Crystal record: FeCoPtPd (Pmmm)

This crystal was derived from FeCoPtNi (Pmmm; itself made from CoFe by substitution) by replacing Ni by Pd.

How was it computed?
The geometry is from PBEsol (VASP, 500 eV cutoff) under symmetry constraints. Values from the machine-learned potential MACE-MPA-0 follow a separate relaxation.

Computing times, on virtual CPUs of a shared Intel Xeon server
Method | k-points | One run
PBEsol (VASP) | 10×10×10 | 2.2 min on 2 CPUs
MACE-MPA-0 | n/a | under 1 s on 1 CPU
One run is the wall time to compute the 4-atom cell from scratch, at fixed geometry with those k-points, plus any analysis of its bands, orbitals and charges, which differs between methods.

The Fermi velocity is from interpolated bands, which at times puts it 10 to 20% too low. The density of states is a broadened average over interpolated bands, and can be 20% or more from the value at the Fermi level itself. Bulk FeCoPtPd was computed with parallel spins. At its relaxed geometry under PBEsol, the lower of two antiparallel starts ends about 35 meV per magnetic atom higher, and no other order was tried.

Where are the atoms?
The crystal is orthorhombic (Pmmm). Its primitive cell in extended XYZ format, in Å:
4
Lattice="3.748 0 0 0 3.7011 0 0 0 3.7583" pbc="T T T"
Fe 0 1.851 1.879
Co 1.874 1.851 0
Pd 1.874 0 1.879
Pt 0 0 0

What is known of its stability?
At 0 K, MACE-MPA-0 finds no imaginary vibration in a supercell of 32 atoms.

What does the calculation predict?
Property | PBEsol | MACE-MPA-0
Formation energy (eV/atom) | −0.089 | −0.105
Spin moment per atom (μB) | 1.37 | n/a
Volume per atom (Å³) | 13.03 | 13.80
Bulk modulus (GPa) | n/a | 197
Density of states at E_F (states/eV per atom) | 0.77 | n/a
Mean Fermi velocity (10⁵ m/s) | 3.7 | n/a

It has no band gap in PBEsol. r2SCAN in the program GPAW has no result, as it didn't converge within the allowed steps.